Relaxed structures: Al2PSb

In Al2PSb, a fraction x of the Al atoms was replaced by In. Every composition used one cell of 8 atoms with 4 of these sites, and the atoms and the lattice relaxed.

Al2PSb (Cm), relaxed in HSE06 (our DFT code):
{"group": "Cm", "cell": {"a": 13.593, "b": 4.109, "c": 7.134, "beta": 100.05}, "sites": [["Al", "2a", 0.0124, 0.5, 0.5273], ["Al", "2a", 0.2428, 0, 0.7689], ["Al", "2a", 0.2577, 0.5, 0.2268], ["Al", "2a", 0.4878, 0.5, 0.9756], ["P", "2a", 0.0645, 0, 0.6976], ["P", "2a", 0.3085, 0.5, 0.9251], ["Sb", "2a", 0.0605, 0.5, 0.1825], ["Sb", "2a", 0.3157, 0, 0.4463]]}

Al2PSb (Cm), relaxed in PBEsol (our DFT code):
{"group": "Cm", "cell": {"a": 13.569, "b": 4.104, "c": 7.121, "beta": 100.08}, "sites": [["Al", "2a", 0.0127, 0.5, 0.5279], ["Al", "2a", 0.2426, 0, 0.7694], ["Al", "2a", 0.258, 0.5, 0.2263], ["Al", "2a", 0.4876, 0.5, 0.9752], ["P", "2a", 0.0644, 0, 0.6977], ["P", "2a", 0.3084, 0.5, 0.9241], ["Sb", "2a", 0.0606, 0.5, 0.1826], ["Sb", "2a", 0.3157, 0, 0.4469]]}

Al2PSb (Cm), relaxed in r2SCAN (our DFT code):
{"group": "Cm", "cell": {"a": 13.608, "b": 4.113, "c": 7.142, "beta": 100.06}, "sites": [["Al", "2a", 0.0125, 0.5, 0.5275], ["Al", "2a", 0.2428, 0, 0.7688], ["Al", "2a", 0.2576, 0.5, 0.2266], ["Al", "2a", 0.4878, 0.5, 0.9755], ["P", "2a", 0.0646, 0, 0.6977], ["P", "2a", 0.3085, 0.5, 0.9251], ["Sb", "2a", 0.0605, 0.5, 0.1826], ["Sb", "2a", 0.3157, 0, 0.4462]]}

Al2PSb (Cm), relaxed in OFR2 (VASP):
{"group": "Cm", "cell": {"a": 13.561, "b": 4.1, "c": 7.119, "beta": 100.07}, "sites": [["Al", "2a", 0.0127, 0.5, 0.5282], ["Al", "2a", 0.2429, 0, 0.7684], ["Al", "2a", 0.2576, 0.5, 0.2259], ["Al", "2a", 0.4877, 0.5, 0.9759], ["P", "2a", 0.0646, 0, 0.6983], ["P", "2a", 0.3084, 0.5, 0.9243], ["Sb", "2a", 0.0604, 0.5, 0.1831], ["Sb", "2a", 0.3157, 0, 0.446]]}

Al2PSb (Cm), relaxed in r2SCAN+SOC (our DFT code):
{"group": "Cm", "cell": {"a": 13.607, "b": 4.113, "c": 7.142, "beta": 100.06}, "sites": [["Al", "2a", 0.0125, 0.5, 0.5275], ["Al", "2a", 0.2428, 0, 0.7687], ["Al", "2a", 0.2576, 0.5, 0.2266], ["Al", "2a", 0.4878, 0.5, 0.9755], ["P", "2a", 0.0646, 0, 0.6977], ["P", "2a", 0.3085, 0.5, 0.9251], ["Sb", "2a", 0.0605, 0.5, 0.1826], ["Sb", "2a", 0.3157, 0, 0.4462]]}

Al3InP2Sb2 (Cm), relaxed in HSE06 (our DFT code):
{"group": "Cm", "cell": {"a": 13.9, "b": 4.16, "c": 7.247, "beta": 100.31}, "sites": [["Al", "2a", 0.2406, 0, 0.7689], ["Al", "2a", 0.2595, 0.5, 0.2367], ["Al", "2a", 0.4876, 0, 0.4738], ["In", "2a", 0.0134, 0, 0.0238], ["P", "2a", 0.2014, 0, 0.0764], ["P", "2a", 0.4336, 0.5, 0.3165], ["Sb", "2a", 0.1814, 0.5, 0.5523], ["Sb", "2a", 0.4325, 0, 0.8018]]}

Al3InP2Sb2 (Cm), relaxed in PBEsol (our DFT code):
{"group": "Cm", "cell": {"a": 13.863, "b": 4.154, "c": 7.228, "beta": 100.33}, "sites": [["Al", "2a", 0.2401, 0, 0.7694], ["Al", "2a", 0.2596, 0.5, 0.2363], ["Al", "2a", 0.4875, 0, 0.4729], ["In", "2a", 0.0136, 0, 0.0241], ["P", "2a", 0.2014, 0, 0.0774], ["P", "2a", 0.4337, 0.5, 0.3162], ["Sb", "2a", 0.1815, 0.5, 0.5519], ["Sb", "2a", 0.4325, 0, 0.8018]]}

Al3InP2Sb2 (Cm), relaxed in r2SCAN (our DFT code):
{"group": "Cm", "cell": {"a": 13.919, "b": 4.164, "c": 7.255, "beta": 100.31}, "sites": [["Al", "2a", 0.2406, 0, 0.769], ["Al", "2a", 0.2595, 0.5, 0.2367], ["Al", "2a", 0.4876, 0, 0.4735], ["In", "2a", 0.0135, 0, 0.024], ["P", "2a", 0.2016, 0, 0.0765], ["P", "2a", 0.4334, 0.5, 0.3166], ["Sb", "2a", 0.1813, 0.5, 0.5522], ["Sb", "2a", 0.4325, 0, 0.8016]]}

Al3InP2Sb2 (Cm), relaxed in OFR2 (VASP):
{"group": "Cm", "cell": {"a": 13.867, "b": 4.149, "c": 7.226, "beta": 100.33}, "sites": [["Al", "2a", 0.2406, 0, 0.7686], ["Al", "2a", 0.2594, 0.5, 0.2361], ["Al", "2a", 0.4874, 0, 0.4739], ["In", "2a", 0.0136, 0, 0.0244], ["P", "2a", 0.2015, 0, 0.0763], ["P", "2a", 0.4334, 0.5, 0.3166], ["Sb", "2a", 0.1813, 0.5, 0.5515], ["Sb", "2a", 0.4328, 0, 0.8026]]}

Al3InP2Sb2 (Cm), relaxed in r2SCAN+SOC (our DFT code):
{"group": "Cm", "cell": {"a": 13.917, "b": 4.163, "c": 7.255, "beta": 100.31}, "sites": [["Al", "2a", 0.2406, 0, 0.769], ["Al", "2a", 0.2595, 0.5, 0.2367], ["Al", "2a", 0.4876, 0, 0.4735], ["In", "2a", 0.0135, 0, 0.0239], ["P", "2a", 0.2016, 0, 0.0764], ["P", "2a", 0.4334, 0.5, 0.3166], ["Sb", "2a", 0.1813, 0.5, 0.5522], ["Sb", "2a", 0.4325, 0, 0.8016]]}

AlInPSb (Cm), relaxed in HSE06 (our DFT code):
{"group": "Cm", "cell": {"a": 13.917, "b": 4.248, "c": 7.404, "beta": 99.97}, "sites": [["Al", "2a", 0.2456, 0, 0.7723], ["Al", "2a", 0.4871, 0.5, 0.9727], ["In", "2a", 0.0146, 0.5, 0.5299], ["In", "2a", 0.2559, 0.5, 0.2225], ["P", "2a", 0.0719, 0, 0.7169], ["P", "2a", 0.3118, 0.5, 0.9107], ["Sb", "2a", 0.052, 0.5, 0.1684], ["Sb", "2a", 0.3113, 0, 0.4565]]}

AlInPSb (Cm), relaxed in PBEsol (our DFT code):
{"group": "Cm", "cell": {"a": 13.878, "b": 4.24, "c": 7.373, "beta": 100.05}, "sites": [["Al", "2a", 0.2454, 0, 0.7729], ["Al", "2a", 0.4867, 0.5, 0.9729], ["In", "2a", 0.0148, 0.5, 0.5308], ["In", "2a", 0.2563, 0.5, 0.2216], ["P", "2a", 0.0717, 0, 0.7173], ["P", "2a", 0.3115, 0.5, 0.9092], ["Sb", "2a", 0.0522, 0.5, 0.169], ["Sb", "2a", 0.3113, 0, 0.4564]]}

AlInPSb (Cm), relaxed in r2SCAN (our DFT code):
{"group": "Cm", "cell": {"a": 13.931, "b": 4.253, "c": 7.416, "beta": 99.98}, "sites": [["Al", "2a", 0.2455, 0, 0.7725], ["Al", "2a", 0.487, 0.5, 0.9726], ["In", "2a", 0.0147, 0.5, 0.53], ["In", "2a", 0.2559, 0.5, 0.2223], ["P", "2a", 0.0721, 0, 0.7175], ["P", "2a", 0.3118, 0.5, 0.9103], ["Sb", "2a", 0.0519, 0.5, 0.1682], ["Sb", "2a", 0.3112, 0, 0.4567]]}

AlInPSb (Cm), relaxed in OFR2 (VASP):
{"group": "Cm", "cell": {"a": 13.867, "b": 4.236, "c": 7.381, "beta": 100.0}, "sites": [["Al", "2a", 0.2454, 0, 0.7723], ["Al", "2a", 0.4871, 0.5, 0.9733], ["In", "2a", 0.0145, 0.5, 0.53], ["In", "2a", 0.2561, 0.5, 0.2221], ["P", "2a", 0.0718, 0, 0.7173], ["P", "2a", 0.3117, 0.5, 0.9098], ["Sb", "2a", 0.0522, 0.5, 0.1692], ["Sb", "2a", 0.3112, 0, 0.4561]]}

AlInPSb (Cm), relaxed in r2SCAN+SOC (our DFT code):
{"group": "Cm", "cell": {"a": 13.928, "b": 4.252, "c": 7.414, "beta": 99.98}, "sites": [["Al", "2a", 0.2456, 0, 0.7725], ["Al", "2a", 0.487, 0.5, 0.9726], ["In", "2a", 0.0146, 0.5, 0.5299], ["In", "2a", 0.2559, 0.5, 0.2224], ["P", "2a", 0.072, 0, 0.7174], ["P", "2a", 0.3118, 0.5, 0.9104], ["Sb", "2a", 0.0519, 0.5, 0.1682], ["Sb", "2a", 0.3112, 0, 0.4567]]}

AlIn3P2Sb2 (Cm), relaxed in HSE06 (our DFT code):
{"group": "Cm", "cell": {"a": 14.258, "b": 4.306, "c": 7.521, "beta": 100.31}, "sites": [["Al", "2a", 0.2431, 0, 0.7671], ["In", "2a", 0.0142, 0.5, 0.5285], ["In", "2a", 0.2578, 0.5, 0.2281], ["In", "2a", 0.4859, 0.5, 0.9726], ["P", "2a", 0.0738, 0, 0.7019], ["P", "2a", 0.3019, 0.5, 0.9103], ["Sb", "2a", 0.0589, 0.5, 0.1825], ["Sb", "2a", 0.3144, 0, 0.4589]]}

AlIn3P2Sb2 (Cm), relaxed in PBEsol (our DFT code):
{"group": "Cm", "cell": {"a": 14.204, "b": 4.295, "c": 7.489, "beta": 100.37}, "sites": [["Al", "2a", 0.2431, 0, 0.7678], ["In", "2a", 0.0144, 0.5, 0.5293], ["In", "2a", 0.2583, 0.5, 0.2273], ["In", "2a", 0.4855, 0.5, 0.9726], ["P", "2a", 0.0735, 0, 0.7024], ["P", "2a", 0.3017, 0.5, 0.909], ["Sb", "2a", 0.0591, 0.5, 0.1828], ["Sb", "2a", 0.3144, 0, 0.4589]]}

AlIn3P2Sb2 (Cm), relaxed in r2SCAN (our DFT code):
{"group": "Cm", "cell": {"a": 14.275, "b": 4.311, "c": 7.531, "beta": 100.32}, "sites": [["Al", "2a", 0.243, 0, 0.7672], ["In", "2a", 0.0143, 0.5, 0.5288], ["In", "2a", 0.258, 0.5, 0.2279], ["In", "2a", 0.4857, 0.5, 0.9725], ["P", "2a", 0.0741, 0, 0.7023], ["P", "2a", 0.3016, 0.5, 0.9096], ["Sb", "2a", 0.0588, 0.5, 0.1826], ["Sb", "2a", 0.3145, 0, 0.4592]]}

AlIn3P2Sb2 (Cm), relaxed in OFR2 (VASP):
{"group": "Cm", "cell": {"a": 14.203, "b": 4.291, "c": 7.488, "beta": 100.36}, "sites": [["Al", "2a", 0.243, 0, 0.7677], ["In", "2a", 0.0142, 0.5, 0.5281], ["In", "2a", 0.2581, 0.5, 0.2286], ["In", "2a", 0.4858, 0.5, 0.9724], ["P", "2a", 0.0737, 0, 0.7017], ["P", "2a", 0.3017, 0.5, 0.91], ["Sb", "2a", 0.059, 0.5, 0.1823], ["Sb", "2a", 0.3145, 0, 0.4593]]}

AlIn3P2Sb2 (Cm), relaxed in r2SCAN+SOC (our DFT code):
{"group": "Cm", "cell": {"a": 14.272, "b": 4.31, "c": 7.529, "beta": 100.32}, "sites": [["Al", "2a", 0.243, 0, 0.7672], ["In", "2a", 0.0143, 0.5, 0.5288], ["In", "2a", 0.258, 0.5, 0.2279], ["In", "2a", 0.4857, 0.5, 0.9724], ["P", "2a", 0.074, 0, 0.7022], ["P", "2a", 0.3017, 0.5, 0.9097], ["Sb", "2a", 0.0588, 0.5, 0.1826], ["Sb", "2a", 0.3144, 0, 0.4592]]}

In2PSb (Cm), relaxed in OFR2 (VASP):
{"group": "Cm", "cell": {"a": 14.479, "b": 4.376, "c": 7.588, "beta": 100.09}, "sites": [["In", "2a", 0.0115, 0.5, 0.5229], ["In", "2a", 0.2431, 0, 0.7668], ["In", "2a", 0.2573, 0.5, 0.2302], ["In", "2a", 0.4887, 0.5, 0.9791], ["P", "2a", 0.0637, 0, 0.6961], ["P", "2a", 0.3086, 0.5, 0.9261], ["Sb", "2a", 0.0614, 0.5, 0.1825], ["Sb", "2a", 0.3157, 0, 0.4463]]}

In2PSb (Cm), relaxed in r2SCAN+SOC (our DFT code):
{"group": "Cm", "cell": {"a": 14.564, "b": 4.4, "c": 7.636, "beta": 100.08}, "sites": [["In", "2a", 0.0114, 0.5, 0.5238], ["In", "2a", 0.2431, 0, 0.7666], ["In", "2a", 0.2574, 0.5, 0.2294], ["In", "2a", 0.4887, 0.5, 0.9788], ["P", "2a", 0.0639, 0, 0.6965], ["P", "2a", 0.3087, 0.5, 0.9261], ["Sb", "2a", 0.0613, 0.5, 0.1828], ["Sb", "2a", 0.3156, 0, 0.4459]]}
